Relaxed structures: CaCoO2

A uniaxial stress strained CaCoO2 along [100]. Positive strain is tensile. The atoms and the rest of the lattice relaxed, so that the only stress is the imposed one.

CaCoO2 (P4/mmm), spin-polarized, relaxed in PBE (GPAW):
{"group": "P4/mmm", "cell": {"a": 3.817, "c": 3.237}, "sites": [["Ca", "1d", 0.5, 0.5, 0.5], ["Co", "1a", 0, 0, 0], ["O", "2f", 0, 0.5, 0]]}

CaCoO2 (P4/mmm), -1.6% uniaxial strain along [100], spin-polarized, relaxed in PBE (GPAW):
{"group": "Pmmm", "cell": {"a": 3.245, "b": 3.756, "c": 3.851}, "sites": [["Ca", "1h", 0.5, 0.5, 0.5], ["Co", "1a", 0, 0, 0], ["O", "1c", 0, 0, 0.5], ["O", "1e", 0, 0.5, 0]]}

CaCoO2 (P4/mmm), -0.8% uniaxial strain along [100], spin-polarized, relaxed in PBE (GPAW):
{"group": "Pmmm", "cell": {"a": 3.241, "b": 3.787, "c": 3.834}, "sites": [["Ca", "1h", 0.5, 0.5, 0.5], ["Co", "1a", 0, 0, 0], ["O", "1c", 0, 0, 0.5], ["O", "1e", 0, 0.5, 0]]}

CaCoO2 (P4/mmm), +0.8% uniaxial strain along [100], spin-polarized, relaxed in PBE (GPAW):
{"group": "Pmmm", "cell": {"a": 3.233, "b": 3.801, "c": 3.848}, "sites": [["Ca", "1h", 0.5, 0.5, 0.5], ["Co", "1a", 0, 0, 0], ["O", "1c", 0, 0, 0.5], ["O", "1e", 0, 0.5, 0]]}

CaCoO2 (P4/mmm), +1.6% uniaxial strain along [100], spin-polarized, relaxed in PBE (GPAW):
{"group": "Pmmm", "cell": {"a": 3.227, "b": 3.786, "c": 3.878}, "sites": [["Ca", "1h", 0.5, 0.5, 0.5], ["Co", "1a", 0, 0, 0], ["O", "1c", 0, 0, 0.5], ["O", "1e", 0, 0.5, 0]]}

CaCoO2 (P4/mmm), +1.6% uniaxial strain along [100], other dimensions held, spin-polarized, relaxed in PBE (GPAW):
{"group": "Pmmm", "cell": {"a": 3.237, "b": 3.817, "c": 3.878}, "sites": [["Ca", "1h", 0.5, 0.5, 0.5], ["Co", "1a", 0, 0, 0], ["O", "1c", 0, 0, 0.5], ["O", "1e", 0, 0.5, 0]]}
